Relaxed structures: InGaNSb

In InGaNSb, every N atom was replaced by P or As. Each began in the structure of InGaNSb, and the atoms and the lattice relaxed within its symmetry.

InGaNSb (Cm), relaxed in r2SCAN+rVV10 (our DFT code):
{"group": "Cm", "cell": {"a": 17.754, "b": 3.242, "c": 5.823, "beta": 100.97}, "sites": [["Ga", "2a", 0.3155, 0.5, 0.2287], ["Ga", "2a", 0.4611, 0, 0.0823], ["In", "2a", 0.3173, 0, 0.6246], ["In", "2a", 0.4897, 0.5, 0.5776], ["N", "2a", 0.4207, 0.5, 0.2068], ["N", "2a", 0.4417, 0, 0.748], ["Sb", "2a", 0.1036, 0.5, 0.36], ["Sb", "2a", 0.2105, 0, 0.932]]}

InGaPSb (Cm), relaxed in r2SCAN+rVV10 (our DFT code):
{"group": "Cm", "cell": {"a": 15.74, "b": 4.213, "c": 7.323, "beta": 117.41}, "sites": [["Ga", "2a", 0.2659, 0.5, 0.101], ["Ga", "2a", 0.488, 0, 0.1519], ["In", "2a", 0.2598, 0, 0.5909], ["In", "2a", 0.4947, 0.5, 0.6627], ["P", "2a", 0.4372, 0.5, 0.2605], ["P", "2a", 0.4404, 0, 0.7863], ["Sb", "2a", 0.1793, 0.5, 0.3309], ["Sb", "2a", 0.1947, 0, 0.8758]]}

InGaPSb (Cm), relaxed in rVV10 (our DFT code):
{"group": "Cm", "cell": {"a": 16.067, "b": 4.294, "c": 7.47, "beta": 117.45}, "sites": [["Ga", "2a", 0.2667, 0.5, 0.1018], ["Ga", "2a", 0.4874, 0, 0.1513], ["In", "2a", 0.26, 0, 0.5916], ["In", "2a", 0.4943, 0.5, 0.6626], ["P", "2a", 0.4375, 0.5, 0.261], ["P", "2a", 0.4402, 0, 0.7857], ["Sb", "2a", 0.1795, 0.5, 0.3305], ["Sb", "2a", 0.1945, 0, 0.8754]]}

InGaPSb (Cm), relaxed in vdW-DF-cx (SIESTA):
{"group": "Cm", "cell": {"a": 15.9, "b": 4.257, "c": 7.393, "beta": 117.46}, "sites": [["Ga", "2a", 0.2658, 0.5, 0.1008], ["Ga", "2a", 0.4877, 0, 0.1529], ["In", "2a", 0.26, 0, 0.5909], ["In", "2a", 0.4945, 0.5, 0.6623], ["P", "2a", 0.4376, 0.5, 0.2615], ["P", "2a", 0.4406, 0, 0.7856], ["Sb", "2a", 0.1794, 0.5, 0.3313], ["Sb", "2a", 0.1943, 0, 0.8745]]}

InGaAsSb (Cm), relaxed in r2SCAN+rVV10 (our DFT code):
{"group": "Cm", "cell": {"a": 15.988, "b": 4.289, "c": 7.455, "beta": 117.49}, "sites": [["As", "2a", 0.4376, 0.5, 0.2613], ["As", "2a", 0.4398, 0, 0.7845], ["Ga", "2a", 0.262, 0.5, 0.0975], ["Ga", "2a", 0.4914, 0, 0.1553], ["In", "2a", 0.2558, 0, 0.5873], ["In", "2a", 0.498, 0.5, 0.6655], ["Sb", "2a", 0.1801, 0.5, 0.3322], ["Sb", "2a", 0.1954, 0, 0.8765]]}

InGaAsSb (Cm), relaxed in rVV10 (our DFT code):
{"group": "Cm", "cell": {"a": 16.355, "b": 4.386, "c": 7.623, "beta": 117.52}, "sites": [["As", "2a", 0.4379, 0.5, 0.2619], ["As", "2a", 0.4395, 0, 0.7835], ["Ga", "2a", 0.2621, 0.5, 0.0978], ["Ga", "2a", 0.4914, 0, 0.155], ["In", "2a", 0.2555, 0, 0.5873], ["In", "2a", 0.498, 0.5, 0.6656], ["Sb", "2a", 0.1804, 0.5, 0.3325], ["Sb", "2a", 0.1953, 0, 0.8764]]}

InGaAsSb (Cm), relaxed in vdW-DF-cx (SIESTA):
{"group": "Cm", "cell": {"a": 16.16, "b": 4.337, "c": 7.534, "beta": 117.54}, "sites": [["As", "2a", 0.4379, 0.5, 0.2624], ["As", "2a", 0.4399, 0, 0.7839], ["Ga", "2a", 0.2618, 0.5, 0.0969], ["Ga", "2a", 0.4915, 0, 0.1564], ["In", "2a", 0.2558, 0, 0.5872], ["In", "2a", 0.4978, 0.5, 0.6652], ["Sb", "2a", 0.1805, 0.5, 0.3329], ["Sb", "2a", 0.1949, 0, 0.8751]]}
